Relaxed structures: CoSi2

Films of CoSi2 with (111) faces were cut to different thicknesses. Each has the bulk's composition, and bare surfaces. The in-plane lattice was held at the bulk's, and all atoms relaxed.

The (111) surface of CoSi2 (Fm-3m), 6.2 Å film, relaxed in PBE (GPAW):
6
Lattice="3.7985 0 0 -1.8993 3.2896 0 0 0 17.6402" pbc="T T F"
Si 0 0 6.581
Co 1.899 1.097 7.258
Si 0 2.193 8.061
Si 1.899 1.097 9.579
Co 0 2.193 10.382
Si 0 0 11.059
